Relaxed structures: InAlSb2

Biaxial strain was applied to InAlSb2 in the (11-20) plane. Positive strain is tensile. The atoms and the rest of the lattice relaxed, so that the only stress is the imposed one.

InAlSb2 (P3m1), relaxed in SCAN (VASP):
{"group": "P3m1", "cell": {"a": 4.472, "c": 7.366}, "sites": [["Al", "1a", 0, 0, 0.4989], ["In", "1c", "2/3", "1/3", 0.0032], ["Sb", "1a", 0, 0, 0.8621], ["Sb", "1c", "2/3", "1/3", 0.386]]}

InAlSb2 (P3m1), +1.5% biaxial strain in the (11-20) plane, relaxed in r2SCAN (VASP):
{"group": "Cm", "cell": {"a": 7.888, "b": 4.446, "c": 7.513, "beta": 90.0}, "sites": [["Al", "2a", 0.4994, 0.5, 0.4996], ["In", "2a", 0.3335, 0, 0.9966], ["Sb", "2a", 0.0032, 0, 0.1392], ["Sb", "2a", 0.3306, 0, 0.6144]]}

InAlSb2 (P3m1), +1.5% biaxial strain in the (11-20) plane, relaxed in PBEsol (Quantum ESPRESSO):
{"group": "Cm", "cell": {"a": 7.849, "b": 4.421, "c": 7.464, "beta": 90.0}, "sites": [["Al", "2a", 0.4995, 0.5, 0.5001], ["In", "2a", 0.3334, 0, 0.9963], ["Sb", "2a", 0.0033, 0, 0.139], ["Sb", "2a", 0.3305, 0, 0.6144]]}

InAlSb2 (P3m1), +3% biaxial strain in the (11-20) plane, relaxed in r2SCAN (VASP):
{"group": "Cm", "cell": {"a": 8.005, "b": 4.412, "c": 7.624, "beta": 90.0}, "sites": [["Al", "2a", 0.4992, 0.5, 0.4987], ["In", "2a", 0.3333, 0, 0.9963], ["Sb", "2a", 0.0054, 0, 0.1396], ["Sb", "2a", 0.3288, 0, 0.6152]]}

InAlSb2 (P3m1), +3% biaxial strain in the (11-20) plane, relaxed in PBEsol (Quantum ESPRESSO):
{"group": "Cm", "cell": {"a": 7.965, "b": 4.382, "c": 7.575, "beta": 90.0}, "sites": [["Al", "2a", 0.4995, 0.5, 0.4991], ["In", "2a", 0.333, 0, 0.9957], ["Sb", "2a", 0.0058, 0, 0.1399], ["Sb", "2a", 0.3284, 0, 0.6151]]}

InAlSb2 (P3m1), +4.5% biaxial strain in the (11-20) plane, relaxed in r2SCAN (VASP):
{"group": "Cm", "cell": {"a": 8.121, "b": 4.382, "c": 7.735, "beta": 90.0}, "sites": [["Al", "2a", 0.4993, 0.5, 0.498], ["In", "2a", 0.3328, 0, 0.9961], ["Sb", "2a", 0.0071, 0, 0.1401], ["Sb", "2a", 0.3276, 0, 0.6157]]}

InAlSb2 (P3m1), +4.5% biaxial strain in the (11-20) plane, relaxed in PBEsol (Quantum ESPRESSO):
{"group": "Cm", "cell": {"a": 8.081, "b": 4.351, "c": 7.685, "beta": 90.0}, "sites": [["Al", "2a", 0.4995, 0.5, 0.4983], ["In", "2a", 0.3326, 0, 0.9956], ["Sb", "2a", 0.0075, 0, 0.1401], ["Sb", "2a", 0.3271, 0, 0.6159]]}

InAlSb2 (P3m1), +4.5% biaxial strain in the (11-20) plane, relaxed in SCAN (VASP):
{"group": "Cm", "cell": {"a": 8.093, "b": 4.367, "c": 7.698, "beta": 90.0}, "sites": [["Al", "2a", 0.0012, 0, 0.498], ["In", "2a", 0.3307, 0, 0.9965], ["Sb", "2a", 0.0056, 0, 0.1393], ["Sb", "2a", 0.3292, 0, 0.6161]]}

InAlSb2 (P3m1), +4.5% biaxial strain in the (11-20) plane, other dimensions held, relaxed in r2SCAN (VASP):
{"group": "Cm", "cell": {"a": 8.121, "b": 4.487, "c": 7.735, "beta": 90.0}, "sites": [["Al", "2a", 0.4992, 0.5, 0.4984], ["In", "2a", 0.3333, 0, 0.9974], ["Sb", "2a", 0.0047, 0, 0.1389], ["Sb", "2a", 0.3295, 0, 0.6151]]}

InAlSb2 (P3m1), +4.5% biaxial strain in the (11-20) plane, other dimensions held, relaxed in PBEsol (Quantum ESPRESSO):
{"group": "Cm", "cell": {"a": 8.081, "b": 4.465, "c": 7.685, "beta": 90.0}, "sites": [["Al", "2a", 0.4995, 0.5, 0.4988], ["In", "2a", 0.3329, 0, 0.997], ["Sb", "2a", 0.0047, 0, 0.1389], ["Sb", "2a", 0.3295, 0, 0.6152]]}
